Relaxed structures: HgTe

Films of HgTe with (10-10) faces were cut to different thicknesses. Each has the bulk's composition, and bare surfaces. The in-plane lattice was held at the bulk's, and all atoms relaxed.

HgTe (P3221), relaxed in PBE:
{"group": "P3_221", "cell": {"a": 4.76, "c": 10.431}, "sites": [["Hg", "3a", 0, 0.6945, "1/3"], ["Te", "3b", 0, 0.5073, "5/6"]]}

The (10-10) surface of HgTe (P3221), 5.5 Å film, relaxed in PBE:
8
Lattice="4.7537 0 0 0 10.4318 0 0 0 17.1126" pbc="T T F"
Te 0.466 9.213 6.071
Hg 2.84 7.956 7.097
Hg 2.87 3.491 7.305
Te 0.479 0.933 8
Te 2.856 6.022 9.112
Hg 0.493 3.463 9.808
Hg 0.463 9.431 10.016
Te 2.843 8.174 11.041

The (10-10) surface of HgTe (P3221), 9.6 Å film, relaxed in PBE:
14
Lattice="4.7537 0 0 0 10.4318 0 0 0 21.2252" pbc="T T F"
Te 4.205 8.262 6.06
Hg 1.743 7.029 6.901
Hg 4.196 3.268 7.917
Te 1.296 1.347 8.217
Hg 4.268 9.648 8.672
Te 2.994 5.477 8.924
Hg 1.906 3.477 10.613
Te 2.526 8.693 10.613
Te 2.994 1.478 12.301
Hg 4.268 7.738 12.553
Te 1.296 5.607 13.008
Hg 4.196 3.686 13.308
Hg 1.743 10.358 14.324
Te 4.205 9.125 15.165

The (10-10) surface of HgTe (P3221), 13.7 Å film, relaxed in PBE:
20
Lattice="4.7537 0 0 0 10.4318 0 0 0 25.3377" pbc="T T F"
Te 0.576 9.101 6.002
Hg 3.035 7.646 6.374
Te 2.178 5.309 7.644
Hg 4.039 3.379 7.965
Te 1.221 1.669 8.71
Hg 0.3 9.242 8.874
Hg 3.034 6.232 10.233
Te 2.736 8.994 10.46
Hg 1.145 2.889 11.183
Te 0.276 5.374 12.039
Te 2.653 1.581 13.299
Hg 3.522 4.065 14.155
Te 0.359 8.392 14.878
Hg 0.657 0.723 15.105
Hg 2.677 8.145 16.463
Te 3.597 5.286 16.628
Hg 1.663 3.575 17.373
Te 4.555 1.646 17.694
Hg 0.659 9.74 18.963
Te 2.952 8.285 19.335

The (10-10) surface of HgTe (P3221), 17.8 Å film, relaxed in PBE:
26
Lattice="4.7537 0 0 0 10.4318 0 0 0 29.4503" pbc="T T F"
Te 0.6 9.17 5.949
Hg 3.057 7.742 6.437
Hg 4.154 3.593 7.902
Te 2.275 5.507 7.887
Te 1.283 1.769 8.519
Hg 0.331 9.368 8.813
Te 2.771 9.113 10.411
Hg 2.997 6.317 10.698
Hg 1.242 3.127 10.903
Te 0.501 5.397 12.214
Te 3.338 1.71 12.661
Hg 1.533 10.369 13.626
Hg 3.415 3.477 14.725
Te 4.517 8.693 14.725
Hg 1.533 7.017 15.825
Te 3.338 5.244 16.789
Te 0.501 1.557 17.236
Hg 1.242 3.827 18.548
Hg 2.997 0.637 18.752
Te 2.771 8.274 19.039
Hg 0.331 8.019 20.637
Te 1.283 5.185 20.932
Hg 4.154 3.362 21.548
Te 2.275 1.448 21.563
Hg 3.057 9.645 23.014
Te 0.6 8.216 23.502
